LaAl3S6 (R3)

This crystal was modelled from La2S3 (R-3c) by replacing 75% of the La by Al in an ordered pattern.

VASP relaxed the cell in HSE06, with PBE PAW potentials (Al, S, La), a 450 eV cutoff, Gaussian smearing of 0.02 eV, 25% exact exchange screened at 0.2 1/Å, and energies, forces and stresses corrected to twice the k-points along each axis by r2SCAN's change. A copy was also relaxed with r2SCAN (VASP) and the machine-learned potential PET-MAD-S 1.6.

Computing times, on virtual CPUs of a shared Intel Xeon server
Method | k-points | One run
HSE06 (VASP) | 2×2×2 | 4.3 min on 1 CPU
r2SCAN (VASP) | 5×5×5 | 3.2 min on 2 CPUs
OFR2 (VASP) | 5×5×5 | 53 s on 4 CPUs
PET-MAD-S 1.6 | n/a | under 1 s on 1 CPU
One run is the wall time to compute the 10-atom cell from scratch, at fixed geometry with those k-points, plus any analysis of its bands, orbitals and charges, which differs between methods. Semilocal runs correct the energies, forces and stresses of HSE06 (VASP) for a coarse k-mesh, and a single run's time leaves them out.

A machine-learned potential finds that this structure, once disturbed, distorts and gains at least 6 meV per atom. The formation energy's elemental references include the S8 molecule. The HSE06 k-mesh is coarse, which can put its gap about 0.1 eV off.

The crystal is trigonal (R3). Its primitive cell in fractional coordinates:
a, b, c = 6.627, 6.627, 6.627 Å; α, β, γ = 57.37°, 57.37°, 57.37°
S 0.0525 0.417 0.7576
S 0.9347 0.4829 0.3284
S 0.7576 0.0525 0.417
S 0.3284 0.9347 0.4829
S 0.417 0.7576 0.0525
S 0.4829 0.3284 0.9347
Al 0.6578 0.6578 0.6578
Al 0.344 0.344 0.344
Al 0.1429 0.1429 0.1429
La 0.8821 0.8821 0.8821

Method | Band gap (eV) | Formation energy (eV/atom) | Volume per atom (Å³) | Bulk modulus (GPa)
HSE06 | 2.94 | −1.360 | 19.33 | 80
r2SCAN | 2.45 | −1.440 | 19.43 | 76
PET-MAD-S 1.6 | n/a | −1.466 | 19.56 | 78

In HSE06 the gap is direct; the valence edge is mainly S p; the conduction edge is mainly Al s and S s.

At 0 K, PBEsol in the program GPAW finds no imaginary vibration at the zone centre, though PET-MAD-S 1.6 finds a vibration that is very soft or unstable.